Relaxed structures: RuCoGa2

In RuCoGa2, every Co atom was replaced by Li or Rh. Each began in the structure of RuCoGa2, and the atoms and the lattice relaxed within its symmetry.

RuCoGa2 (Fm-3m), relaxed in PBEsol (VASP):
{"group": "Fm-3m", "cell": {"a": 5.847}, "sites": [["Co", "4a", 0, 0, 0], ["Ga", "8c", 0.25, 0.25, 0.25], ["Ru", "4b", 0, 0, 0.5]]}

RuCoGa2 (Fm-3m), relaxed in WC (ABINIT):
{"group": "Fm-3m", "cell": {"a": 5.861}, "sites": [["Co", "4a", 0, 0, 0], ["Ga", "8c", 0.25, 0.25, 0.25], ["Ru", "4b", 0, 0, 0.5]]}

RuCoGa2 (Fm-3m), relaxed in MS2 (GPAW):
{"group": "Fm-3m", "cell": {"a": 5.857}, "sites": [["Co", "4a", 0, 0, 0], ["Ga", "8c", 0.25, 0.25, 0.25], ["Ru", "4b", 0, 0, 0.5]]}

RuCoGa2 (Fm-3m), relaxed in LDA (SIESTA):
{"group": "Fm-3m", "cell": {"a": 5.811}, "sites": [["Co", "4a", 0, 0, 0], ["Ga", "8c", 0.25, 0.25, 0.25], ["Ru", "4b", 0, 0, 0.5]]}

RuLiGa2 (Fm-3m), relaxed in WC (ABINIT):
{"group": "Fm-3m", "cell": {"a": 5.999}, "sites": [["Ga", "8c", 0.25, 0.25, 0.25], ["Li", "4a", 0, 0, 0], ["Ru", "4b", 0, 0, 0.5]]}

RuRhGa2 (Fm-3m), relaxed in PBEsol (VASP):
{"group": "Fm-3m", "cell": {"a": 5.978}, "sites": [["Ga", "8c", 0.25, 0.25, 0.25], ["Rh", "4a", 0, 0, 0], ["Ru", "4b", 0, 0, 0.5]]}

RuRhGa2 (Fm-3m), relaxed in WC (ABINIT):
{"group": "Fm-3m", "cell": {"a": 5.992}, "sites": [["Ga", "8c", 0.25, 0.25, 0.25], ["Rh", "4a", 0, 0, 0], ["Ru", "4b", 0, 0, 0.5]]}

RuRhGa2 (Fm-3m), relaxed in MS2 (GPAW):
{"group": "Fm-3m", "cell": {"a": 5.986}, "sites": [["Ga", "8c", 0.25, 0.25, 0.25], ["Rh", "4a", 0, 0, 0], ["Ru", "4b", 0, 0, 0.5]]}

RuRhGa2 (Fm-3m), relaxed in LDA (SIESTA):
{"group": "Fm-3m", "cell": {"a": 5.947}, "sites": [["Ga", "8c", 0.25, 0.25, 0.25], ["Rh", "4a", 0, 0, 0], ["Ru", "4b", 0, 0, 0.5]]}

RuRhGa2 (Fm-3m), held on the lattice of RuCoGa2, relaxed in PBEsol (VASP):
{"group": "Fm-3m", "cell": {"a": 5.847}, "sites": [["Ga", "8c", 0.25, 0.25, 0.25], ["Rh", "4a", 0, 0, 0], ["Ru", "4b", 0, 0, 0.5]]}

RuRhGa2 (Fm-3m), held on the lattice of RuCoGa2, relaxed in WC (ABINIT):
{"group": "Fm-3m", "cell": {"a": 5.86}, "sites": [["Ga", "8c", 0.25, 0.25, 0.25], ["Rh", "4a", 0, 0, 0], ["Ru", "4b", 0, 0, 0.5]]}

RuRhGa2 (Fm-3m), held on the lattice of RuCoGa2, relaxed in MS2 (GPAW):
{"group": "Fm-3m", "cell": {"a": 5.857}, "sites": [["Ga", "8c", 0.25, 0.25, 0.25], ["Rh", "4a", 0, 0, 0], ["Ru", "4b", 0, 0, 0.5]]}
